Relaxed structures: MnCoP

In MnCoP, every Mn atom was replaced by Cr, Fe or Hf. Each began in the structure of MnCoP, and the atoms and the lattice relaxed within its symmetry.

FeCoP (Pnma), spin-polarized, relaxed in PBEsol (VASP):
{"group": "Pnma", "cell": {"a": 5.578, "b": 3.485, "c": 6.459}, "sites": [["Co", "4c", 0.141, 0.75, 0.9342], ["Fe", "4c", 0.0307, 0.75, 0.3349], ["P", "4c", 0.2455, 0.25, 0.1201]]}

HfCoP (Pnma), relaxed in PBEsol (VASP):
{"group": "Pnma", "cell": {"a": 6.207, "b": 3.635, "c": 7.012}, "sites": [["Co", "4c", 0.1392, 0.75, 0.938], ["Hf", "4c", 0.0202, 0.75, 0.317], ["P", "4c", 0.2271, 0.25, 0.1153]]}
